Trigonal Ni2RuAl3 from first principles

This crystal was derived from RuAl (Pm-3m) by replacing 66.7% of the Ru by Ni in an ordered pattern.

The geometry is from PBE (VASP, 450 eV cutoff) under symmetry constraints.

Computing times, on virtual CPUs of a shared server
Method | k-points | One run
PBE (VASP) | 9×9×7 | not given
r2SCAN (GPAW) | 9×9×7 | 4.5 min on 2 CPUs
One run is the wall time to compute the 6-atom cell from scratch, at fixed geometry with those k-points, plus any analysis of its bands, orbitals and charges, which differs between methods.

The properties listed below are for a state with no moment on Ni. The plasma energy is the unscreened one, from the bands' slopes on the Fermi surface, which was sampled on a fine grid of its own, and not on the k-mesh. It is not the plasmon's energy, which is shifted by transitions between bands. Among metals that have been measured, Drude fits to optical data mostly come within 10% of such values for simple and noble metals. They are up to about 40% lower for transition metals and their compounds, and lower still for strongly correlated ones. The mean over directions is a root mean square. The product ρλ of resistivity and mean free path follows from the Fermi surface alone, which was sampled on a fine grid of its own, and not on the k-mesh. It assumes one mean free path λ for all electrons, and gives neither ρ nor λ by itself. The smaller it is, the less resistivity a thin film's or wire's surfaces add. As a guide to real films it is rough: among metals that have been measured, fits to resistivity against thickness match it for some, and are larger for most, at times tenfold. The mean over directions is a harmonic one.

The crystal is trigonal (P-3m1). Its primitive cell in POSCAR format:
Ni2RuAl3
1.0
2.9296 0 2.9296
0 2.9296 2.9296
-2.9452 -2.9452 2.9452
Al Ni Ru
3 2 1
Direct
0 0 0.992
0.3333 0.3333 0.3414
0.6667 0.6667 0.6667
0.3333 0.3333 0.8403
0 0 0.493
0.6667 0.6667 0.1667

At 0 K, PBE finds almost no stiffness against one strain.

Property | PBE
Formation energy (eV/atom) | −0.658
Volume per atom (Å³) | 12.64
Drude plasma energy (mean over directions), in eV | 4.99
Resistivity times mean free path, ρλ (mean over directions), in 10⁻¹⁶ Ω m² | 10.80

It has no band gap in PBE, and the states at the Fermi level are mainly Ni d and Ru d.